Computed properties of CrFeNi2 (Pmmm)

The starting structure is that of PtMn (P4/mmm), with Mn replaced by equal parts of Cr and Fe and Pt replaced by Ni in one ordered arrangement.

PBE: plane-wave DFT (Quantum ESPRESSO), gave the structure
SevenNet-l3i5: machine-learned potential, relaxed for itself

Computing times, on virtual CPUs of a shared server
Method | k-points | One run
PBE (Quantum ESPRESSO) | 9×9×8 | 6.8 min on 16 CPUs
SevenNet-l3i5 | n/a | under 1 s on 1 CPU
One run is the wall time to compute the 8-atom cell from scratch, at fixed geometry with those k-points, plus any analysis of its bands, orbitals and charges, which differs between methods.

The density of states is a broadened average over interpolated bands, and can be 20% or more from the value at the Fermi level itself. Bulk CrFeNi2 was computed with one antiparallel order, which can lower its symmetry. At its relaxed geometry under PBE, the parallel order ends about 55 meV per magnetic atom higher, and no other order was tried. The k-mesh alone can make changes of about 3% in the density of states, so its trend here is hardly resolved.

The crystal is orthorhombic, Pmmm (No. 47), with a = 2.514 Å, b = 3.636 Å, c = 4.966 Å. Its sites are Cr 1a (0, 0, 0); Fe 1c (0, 0, 1/2); Ni 2t (1/2, 1/2, 0.251).

At 0 K, SevenNet-l3i5 finds no imaginary vibration in a supercell of 64 atoms.

Formation energy (eV/atom): PBE gives 0.009, SevenNet-l3i5 gives −0.084
Volume per atom (Å³): PBE gives 11.35, SevenNet-l3i5 gives 11.06
Bulk modulus (GPa): SevenNet-l3i5 gives 221
Density of states within 0.4 eV of E_F (states/eV per atom): PBE gives 1.06

It has no band gap in PBE, and the states at the Fermi level are mainly Ni d, Fe d and Cr d.